Relaxed structures: CoSn2

A uniaxial stress strained CoSn2 along [001]. Positive strain is tensile. The atoms and the rest of the lattice relaxed, so that the only stress is the imposed one.

CoSn2 (I4/mcm), relaxed in optB88-vdW (SIESTA):
{"group": "I4/mcm", "cell": {"a": 6.424, "c": 5.544}, "sites": [["Co", "4a", 0, 0, 0.25], ["Sn", "8h", 0.166, 0.334, 0.5]]}

CoSn2 (I4/mcm), -0.75% uniaxial strain along [001], relaxed in r2SCAN (VASP):
{"group": "I4/mcm", "cell": {"a": 6.325, "c": 5.391}, "sites": [["Co", "4a", 0, 0, 0.25], ["Sn", "8h", 0.1668, 0.3332, 0.5]]}

CoSn2 (I4/mcm), -0.75% uniaxial strain along [001], relaxed in PBEsol (GPAW):
{"group": "I4/mcm", "cell": {"a": 6.284, "c": 5.356}, "sites": [["Co", "4a", 0, 0, 0.25], ["Sn", "8h", 0.166, 0.334, 0.5]]}

CoSn2 (I4/mcm), -0.75% uniaxial strain along [001], relaxed in optB88-vdW (SIESTA):
{"group": "I4/mcm", "cell": {"a": 6.435, "c": 5.503}, "sites": [["Co", "4a", 0, 0, 0.25], ["Sn", "8h", 0.1657, 0.3343, 0.5]]}

CoSn2 (I4/mcm), -1.5% uniaxial strain along [001], relaxed in r2SCAN (VASP):
{"group": "I4/mcm", "cell": {"a": 6.336, "c": 5.35}, "sites": [["Co", "4a", 0, 0, 0.25], ["Sn", "8h", 0.1665, 0.3335, 0.5]]}

CoSn2 (I4/mcm), -1.5% uniaxial strain along [001], relaxed in PBEsol (GPAW):
{"group": "I4/mcm", "cell": {"a": 6.295, "c": 5.316}, "sites": [["Co", "4a", 0, 0, 0.25], ["Sn", "8h", 0.1658, 0.3342, 0.5]]}

CoSn2 (I4/mcm), -1.5% uniaxial strain along [001], relaxed in optB88-vdW (SIESTA):
{"group": "I4/mcm", "cell": {"a": 6.446, "c": 5.461}, "sites": [["Co", "4a", 0, 0, 0.25], ["Sn", "8h", 0.1654, 0.3346, 0.5]]}

CoSn2 (I4/mcm), -2.25% uniaxial strain along [001], relaxed in r2SCAN (VASP):
{"group": "I4/mcm", "cell": {"a": 6.347, "c": 5.31}, "sites": [["Co", "4a", 0, 0, 0.25], ["Sn", "8h", 0.1663, 0.3337, 0.5]]}

CoSn2 (I4/mcm), -2.25% uniaxial strain along [001], relaxed in PBEsol (GPAW):
{"group": "I4/mcm", "cell": {"a": 6.306, "c": 5.275}, "sites": [["Co", "4a", 0, 0, 0.25], ["Sn", "8h", 0.1655, 0.3345, 0.5]]}

CoSn2 (I4/mcm), -2.25% uniaxial strain along [001], relaxed in optB88-vdW (SIESTA):
{"group": "I4/mcm", "cell": {"a": 6.458, "c": 5.42}, "sites": [["Co", "4a", 0, 0, 0.25], ["Sn", "8h", 0.1652, 0.3348, 0.5]]}

CoSn2 (I4/mcm), -2.25% uniaxial strain along [001], other dimensions held, relaxed in r2SCAN (VASP):
{"group": "I4/mcm", "cell": {"a": 6.314, "c": 5.31}, "sites": [["Co", "4a", 0, 0, 0.25], ["Sn", "8h", 0.1662, 0.3338, 0.5]]}

CoSn2 (I4/mcm), -2.25% uniaxial strain along [001], other dimensions held, relaxed in PBEsol (GPAW):
{"group": "I4/mcm", "cell": {"a": 6.273, "c": 5.275}, "sites": [["Co", "4a", 0, 0, 0.25], ["Sn", "8h", 0.1655, 0.3345, 0.5]]}

CoSn2 (I4/mcm), -2.25% uniaxial strain along [001], other dimensions held, relaxed in optB88-vdW (SIESTA):
{"group": "I4/mcm", "cell": {"a": 6.424, "c": 5.42}, "sites": [["Co", "4a", 0, 0, 0.25], ["Sn", "8h", 0.1652, 0.3348, 0.5]]}
